Crystal record: WPtSi (Cmcm)

WPtSi was derived from WGeSi (Cmcm; itself made from WSi2 by substitution) by replacing Ge by Pt.

Structure relaxed by LDA in the program VASP. Relaxed separately: the machine-learned potential MACE-MPA-0, r2SCAN (GPAW) and PBE (GPAW).

Computing times, on virtual CPUs of a shared server
Method | k-points | One run
LDA (VASP) | 9×9×8 | not given
PBE (GPAW) | 9×9×8 | 2.4 min on 4 CPUs
r2SCAN (GPAW) | 9×9×8 | 2.8 min on 8 CPUs
MACE-MPA-0 | n/a | under 1 s on 1 CPU
One run is the wall time to compute the 6-atom cell from scratch, at fixed geometry with those k-points, plus any analysis of its bands, orbitals and charges, which differs between methods.

A machine-learned potential finds that this structure, once disturbed, distorts and gains at least 243 meV per atom. The density of states is a broadened average over interpolated bands, and can be 20% or more from the value at the Fermi level itself.

The crystal is orthorhombic (Cmcm). Its primitive cell in POSCAR format:
WPtSi
1.0
2.1464 -4.4034 0
2.1464 4.4034 0
0 0 4.5965
Si Pt W
2 2 2
Direct
0.0985 0.9015 0.75
0.9015 0.0985 0.25
0.4369 0.5631 0.75
0.5631 0.4369 0.25
0.7552 0.2448 0.75
0.2448 0.7552 0.25

Property | LDA | MACE-MPA-0 | r2SCAN | PBE
Formation energy (eV/atom) | −0.024 | −0.067 | 0.093 | 0.036
Volume per atom (Å³) | 14.48 | 14.97 | 14.87 | 15.09
Density of states at E_F (states/eV per atom) | 0.61 | n/a | 0.61 | 0.64

It has no band gap in LDA, and the states at the Fermi level are mainly W d and Pt d.

At 0 K, MACE-MPA-0 finds it unstable against strain.